Relaxed structures: In2Ga2AsSb3

In In2Ga2AsSb3, every As atom was replaced by N or P. Each began in the structure of In2Ga2AsSb3, and the atoms and the lattice relaxed within its symmetry.

In2Ga2AsSb3 (P3m1), relaxed in PBEsol (VASP):
{"group": "P3m1", "cell": {"a": 4.379, "c": 14.492}, "sites": [["As", "1b", "1/3", "2/3", 0.2005], ["Ga", "1b", "1/3", "2/3", 0.49], ["Ga", "1c", "2/3", "1/3", 0.246], ["In", "1b", "1/3", "2/3", 0.0183], ["In", "1c", "2/3", "1/3", 0.7491], ["Sb", "1b", "1/3", "2/3", 0.6731], ["Sb", "1c", "2/3", "1/3", 0.4309], ["Sb", "1c", "2/3", "1/3", 0.942]]}

In2Ga2AsSb3 (P3m1), relaxed in HSE12s (VASP):
{"group": "P3m1", "cell": {"a": 4.401, "c": 14.531}, "sites": [["As", "1b", "1/3", "2/3", 0.1986], ["Ga", "1b", "1/3", "2/3", 0.4911], ["Ga", "1c", "2/3", "1/3", 0.2464], ["In", "1b", "1/3", "2/3", 0.0167], ["In", "1c", "2/3", "1/3", 0.7488], ["Sb", "1b", "1/3", "2/3", 0.6746], ["Sb", "1c", "2/3", "1/3", 0.4316], ["Sb", "1c", "2/3", "1/3", 0.942]]}

In2Ga2AsSb3 (P3m1), relaxed in LDA (SIESTA):
{"group": "P3m1", "cell": {"a": 4.358, "c": 14.409}, "sites": [["As", "1b", "1/3", "2/3", 0.2005], ["Ga", "1b", "1/3", "2/3", 0.4899], ["Ga", "1c", "2/3", "1/3", 0.246], ["In", "1b", "1/3", "2/3", 0.0181], ["In", "1c", "2/3", "1/3", 0.7491], ["Sb", "1b", "1/3", "2/3", 0.6732], ["Sb", "1c", "2/3", "1/3", 0.4309], ["Sb", "1c", "2/3", "1/3", 0.942]]}

In2Ga2NSb3 (P3m1), unstable to distortion according to a learned potential, relaxed in PBEsol (VASP):
{"group": "P3m1", "cell": {"a": 4.195, "c": 14.162}, "sites": [["Ga", "1b", "1/3", "2/3", 0.4814], ["Ga", "1c", "2/3", "1/3", 0.2243], ["In", "1b", "1/3", "2/3", 0.0489], ["In", "1c", "2/3", "1/3", 0.7586], ["N", "1b", "1/3", "2/3", 0.1984], ["Sb", "1b", "1/3", "2/3", 0.6687], ["Sb", "1c", "2/3", "1/3", 0.4153], ["Sb", "1c", "2/3", "1/3", 0.9542]]}

In2Ga2NSb3 (P3m1), unstable to distortion according to a learned potential, relaxed in LDA (SIESTA):
{"group": "P3m1", "cell": {"a": 4.18, "c": 14.071}, "sites": [["Ga", "1b", "1/3", "2/3", 0.4812], ["Ga", "1c", "2/3", "1/3", 0.2244], ["In", "1b", "1/3", "2/3", 0.0486], ["In", "1c", "2/3", "1/3", 0.7583], ["N", "1b", "1/3", "2/3", 0.199], ["Sb", "1b", "1/3", "2/3", 0.6688], ["Sb", "1c", "2/3", "1/3", 0.4153], ["Sb", "1c", "2/3", "1/3", 0.9543]]}

In2Ga2PSb3 (P3m1), relaxed in r2SCAN (VASP):
{"group": "P3m1", "cell": {"a": 4.361, "c": 14.468}, "sites": [["Ga", "1b", "1/3", "2/3", 0.4887], ["Ga", "1c", "2/3", "1/3", 0.2427], ["In", "1b", "1/3", "2/3", 0.0229], ["In", "1c", "2/3", "1/3", 0.7505], ["P", "1b", "1/3", "2/3", 0.1998], ["Sb", "1b", "1/3", "2/3", 0.6726], ["Sb", "1c", "2/3", "1/3", 0.4282], ["Sb", "1c", "2/3", "1/3", 0.9443]]}

In2Ga2PSb3 (P3m1), relaxed in PBEsol (VASP):
{"group": "P3m1", "cell": {"a": 4.338, "c": 14.401}, "sites": [["Ga", "1b", "1/3", "2/3", 0.4879], ["Ga", "1c", "2/3", "1/3", 0.2411], ["In", "1b", "1/3", "2/3", 0.0244], ["In", "1c", "2/3", "1/3", 0.7511], ["P", "1b", "1/3", "2/3", 0.201], ["Sb", "1b", "1/3", "2/3", 0.6722], ["Sb", "1c", "2/3", "1/3", 0.4274], ["Sb", "1c", "2/3", "1/3", 0.9446]]}

In2Ga2PSb3 (P3m1), relaxed in HSE12s (VASP):
{"group": "P3m1", "cell": {"a": 4.354, "c": 14.423}, "sites": [["Ga", "1b", "1/3", "2/3", 0.4891], ["Ga", "1c", "2/3", "1/3", 0.2429], ["In", "1b", "1/3", "2/3", 0.0221], ["In", "1c", "2/3", "1/3", 0.7504], ["P", "1b", "1/3", "2/3", 0.1992], ["Sb", "1b", "1/3", "2/3", 0.6732], ["Sb", "1c", "2/3", "1/3", 0.4287], ["Sb", "1c", "2/3", "1/3", 0.9443]]}

In2Ga2PSb3 (P3m1), relaxed in LDA (SIESTA):
{"group": "P3m1", "cell": {"a": 4.319, "c": 14.317}, "sites": [["Ga", "1b", "1/3", "2/3", 0.4881], ["Ga", "1c", "2/3", "1/3", 0.2415], ["In", "1b", "1/3", "2/3", 0.0237], ["In", "1c", "2/3", "1/3", 0.7509], ["P", "1b", "1/3", "2/3", 0.2009], ["Sb", "1b", "1/3", "2/3", 0.6724], ["Sb", "1c", "2/3", "1/3", 0.4276], ["Sb", "1c", "2/3", "1/3", 0.9446]]}

In2Ga2PSb3 (P3m1), held on the lattice of In2Ga2AsSb3, relaxed in r2SCAN (VASP):
{"group": "P3m1", "cell": {"a": 4.399, "c": 14.564}, "sites": [["Ga", "1b", "1/3", "2/3", 0.489], ["Ga", "1c", "2/3", "1/3", 0.243], ["In", "1b", "1/3", "2/3", 0.0223], ["In", "1c", "2/3", "1/3", 0.7502], ["P", "1b", "1/3", "2/3", 0.1992], ["Sb", "1b", "1/3", "2/3", 0.673], ["Sb", "1c", "2/3", "1/3", 0.4286], ["Sb", "1c", "2/3", "1/3", 0.9444]]}

In2Ga2PSb3 (P3m1), held on the lattice of In2Ga2AsSb3, relaxed in PBEsol (VASP):
{"group": "P3m1", "cell": {"a": 4.381, "c": 14.488}, "sites": [["Ga", "1b", "1/3", "2/3", 0.4882], ["Ga", "1c", "2/3", "1/3", 0.2413], ["In", "1b", "1/3", "2/3", 0.0237], ["In", "1c", "2/3", "1/3", 0.7507], ["P", "1b", "1/3", "2/3", 0.2004], ["Sb", "1b", "1/3", "2/3", 0.6728], ["Sb", "1c", "2/3", "1/3", 0.4279], ["Sb", "1c", "2/3", "1/3", 0.9448]]}

In2Ga2PSb3 (P3m1), held on the lattice of In2Ga2AsSb3, relaxed in LDA (SIESTA):
{"group": "P3m1", "cell": {"a": 4.359, "c": 14.405}, "sites": [["Ga", "1b", "1/3", "2/3", 0.4883], ["Ga", "1c", "2/3", "1/3", 0.2416], ["In", "1b", "1/3", "2/3", 0.023], ["In", "1c", "2/3", "1/3", 0.7507], ["P", "1b", "1/3", "2/3", 0.2003], ["Sb", "1b", "1/3", "2/3", 0.673], ["Sb", "1c", "2/3", "1/3", 0.428], ["Sb", "1c", "2/3", "1/3", 0.9448]]}
